Relaxed structures: ScB2C

In ScB2C, one C atom in 8 was replaced by N or P. All runs used one cell of 32 atoms, in which the atoms and the lattice relaxed.

ScB2C (Pmma), relaxed in r2SCAN:
{"group": "Pmma", "cell": {"a": 5.897, "b": 3.225, "c": 4.096}, "sites": [["B", "4j", 0.0967, 0.5, 0.8348], ["C", "2d", 0, 0.5, 0.5], ["Sc", "2e", 0.25, 0, 0.3083]]}

ScB2C (Pmma), relaxed in r2SCAN+rVV10:
{"group": "Pmma", "cell": {"a": 5.892, "b": 3.213, "c": 4.093}, "sites": [["B", "4j", 0.0968, 0.5, 0.8351], ["C", "2d", 0, 0.5, 0.5], ["Sc", "2e", 0.25, 0, 0.3083]]}

N substituting for C in ScB2C (Pmma), 1 in 8, relaxed in r2SCAN:
{"group": "C2/m", "cell": {"a": 8.177, "b": 12.873, "c": 7.152, "beta": 124.72}, "sites": [["B", "4i", 0.0327, 0.5, 0.9009], ["B", "4i", 0.035, 0, 0.9041], ["B", "4i", 0.119, 0.5, 0.4052], ["B", "4i", 0.1224, 0, 0.4048], ["B", "8j", 0.0338, 0.249, 0.9034], ["B", "8j", 0.1198, 0.2505, 0.4034], ["C", "2c", 0, 0, 0.5], ["C", "4e", 0.25, 0.25, 0], ["C", "4h", 0, 0.251, 0.5], ["C", "4i", 0.2487, 0.5, 0.996], ["N", "2d", 0, 0.5, 0.5], ["Sc", "8j", 0.2191, 0.1254, 0.7502], ["Sc", "8j", 0.222, 0.3744, 0.7506]]}

N substituting for C in ScB2C (Pmma), 1 in 8, relaxed in PBEsol:
{"group": "C2/m", "cell": {"a": 8.138, "b": 12.694, "c": 7.119, "beta": 124.69}, "sites": [["B", "4i", 0.0317, 0.5, 0.9001], ["B", "4i", 0.0335, 0, 0.9027], ["B", "4i", 0.1188, 0.5, 0.4043], ["B", "4i", 0.1223, 0, 0.4037], ["B", "8j", 0.0325, 0.249, 0.9022], ["B", "8j", 0.1197, 0.2505, 0.402], ["C", "2c", 0, 0, 0.5], ["C", "4e", 0.25, 0.25, 0], ["C", "4h", 0, 0.251, 0.5], ["C", "4i", 0.2489, 0.5, 0.9968], ["N", "2d", 0, 0.5, 0.5], ["Sc", "8j", 0.2201, 0.1254, 0.7501], ["Sc", "8j", 0.2223, 0.3747, 0.7505]]}

N substituting for C in ScB2C (Pmma), 1 in 8, relaxed in r2SCAN+rVV10:
{"group": "C2/m", "cell": {"a": 8.171, "b": 12.828, "c": 7.147, "beta": 124.72}, "sites": [["B", "4i", 0.0325, 0.5, 0.9008], ["B", "4i", 0.0348, 0, 0.9039], ["B", "4i", 0.1191, 0.5, 0.4051], ["B", "4i", 0.1224, 0, 0.4047], ["B", "8j", 0.0336, 0.2491, 0.9033], ["B", "8j", 0.1198, 0.2505, 0.4033], ["C", "2c", 0, 0, 0.5], ["C", "4e", 0.25, 0.25, 0], ["C", "4h", 0, 0.251, 0.5], ["C", "4i", 0.2487, 0.5, 0.996], ["N", "2d", 0, 0.5, 0.5], ["Sc", "8j", 0.2192, 0.1254, 0.7502], ["Sc", "8j", 0.2219, 0.3745, 0.7505]]}

P substituting for C in ScB2C (Pmma), 1 in 8, relaxed in r2SCAN:
{"group": "C2/m", "cell": {"a": 8.394, "b": 13.45, "c": 7.093, "beta": 125.73}, "sites": [["B", "4i", 0.1226, 0, 0.1119], ["B", "4i", 0.1271, 0.5, 0.0701], ["B", "4i", 0.2154, 0, 0.627], ["B", "4i", 0.2415, 0, 0.4113], ["B", "8j", 0.1311, 0.2504, 0.0954], ["B", "8j", 0.2125, 0.2474, 0.5934], ["C", "2c", 0, 0, 0.5], ["C", "4e", 0.25, 0.25, 0], ["C", "4h", 0, 0.2454, 0.5], ["C", "4i", 0.207, 0.5, 0.9209], ["P", "2d", 0, 0.5, 0.5], ["Sc", "8j", 0.0021, 0.3593, 0.7491], ["Sc", "8j", 0.0526, 0.1222, 0.7651]]}

P substituting for C in ScB2C (Pmma), 1 in 8, relaxed in PBEsol:
{"group": "C2/m", "cell": {"a": 8.371, "b": 13.228, "c": 7.073, "beta": 125.84}, "sites": [["B", "4i", 0.1227, 0, 0.1123], ["B", "4i", 0.1272, 0.5, 0.0701], ["B", "4i", 0.2165, 0, 0.6286], ["B", "4i", 0.2412, 0, 0.4115], ["B", "8j", 0.1309, 0.2499, 0.0959], ["B", "8j", 0.2132, 0.2481, 0.5941], ["C", "2c", 0, 0, 0.5], ["C", "4e", 0.25, 0.25, 0], ["C", "4h", 0, 0.2464, 0.5], ["C", "4i", 0.2079, 0.5, 0.9215], ["P", "2d", 0, 0.5, 0.5], ["Sc", "8j", 0.0006, 0.3603, 0.7503], ["Sc", "8j", 0.053, 0.1219, 0.7653]]}

P substituting for C in ScB2C (Pmma), 1 in 8, relaxed in r2SCAN+rVV10:
{"group": "C2/m", "cell": {"a": 8.389, "b": 13.396, "c": 7.09, "beta": 125.75}, "sites": [["B", "4i", 0.1226, 0, 0.1119], ["B", "4i", 0.1272, 0.5, 0.0704], ["B", "4i", 0.2156, 0, 0.6269], ["B", "4i", 0.2416, 0, 0.4113], ["B", "8j", 0.1311, 0.2501, 0.0955], ["B", "8j", 0.2126, 0.2477, 0.5936], ["C", "2c", 0, 0, 0.5], ["C", "4e", 0.25, 0.25, 0], ["C", "4h", 0, 0.2457, 0.5], ["C", "4i", 0.2074, 0.5, 0.9215], ["P", "2d", 0, 0.5, 0.5], ["Sc", "8j", 0.002, 0.3596, 0.7494], ["Sc", "8j", 0.0523, 0.1222, 0.7649]]}
